Trigonal Cd2In2O5 from first principles

The starting structure is a calculated one from the Alexandria database (agm005567635).

The geometry is from HSE06 (VASP, 520 eV cutoff) under symmetry constraints. Values from r2SCAN (VASP) and the machine-learned potential MACE-MPA-0 follow a separate relaxation.

Computing times, on virtual CPUs of a shared Intel Xeon server
Method | k-points | One run
HSE06 (VASP) | 4×4×4 | 23 min on 16 CPUs
r2SCAN (VASP) | 10×10×10 | 4.2 min on 4 CPUs
mTASK (VASP) | 10×10×10 | 28 min on 2 CPUs
MACE-MPA-0 | n/a | under 1 s on 1 CPU
One run is the wall time to compute the 9-atom cell from scratch, at fixed geometry with those k-points, plus any analysis of its bands, orbitals and charges, which differs between methods. Semilocal runs correct the energies, forces and stresses of HSE06 (VASP) for a coarse k-mesh, and a single run's time leaves them out.

The HSE06 k-mesh is coarse, which can put its gap about 0.1 eV off.

data_Cd2In2O5
_symmetry_space_group_name_H-M 'R3m'
_symmetry_Int_Tables_number 160
_cell_length_a 3.543
_cell_length_b 3.543
_cell_length_c 36.606
_cell_angle_alpha 90
_cell_angle_beta 90
_cell_angle_gamma 120
loop_
_atom_site_label
_atom_site_fract_x
_atom_site_fract_y
_atom_site_fract_z
O1 0 0 0.9199
O2 0 0 0.7802
O3 0 0 0.6455
O4 0 0 0.5278
O5 0 0 0.06
Cd1 0 0 0.9998
Cd2 0 0 0.8404
In1 0 0 0.5867
In2 0 0 0.4202

Property | Method and value
Band gap (eV) | HSE06 gives 1.60, r2SCAN gives 0.59
Formation energy (eV/atom) | HSE06 gives −1.337, r2SCAN gives −1.512, MACE-MPA-0 gives −1.433
Volume per atom (Å³) | HSE06 gives 14.74, r2SCAN gives 14.81, MACE-MPA-0 gives 15.34
Bulk modulus (GPa) | MACE-MPA-0 gives 117
Harmonic-mean electron mass (m_e) | r2SCAN gives 0.137

In HSE06 the gap is direct; the valence edge is mainly O p; the conduction edge is mainly In s, O s and Cd s. Local-orbital LDA in the program SIESTA disagrees on the band gap, giving 0.11 eV. PBEsol in the program VASP disagrees on the band gap, giving 0.11 eV.

At 0 K, MACE-MPA-0 finds no imaginary vibration in a supercell of 36 atoms.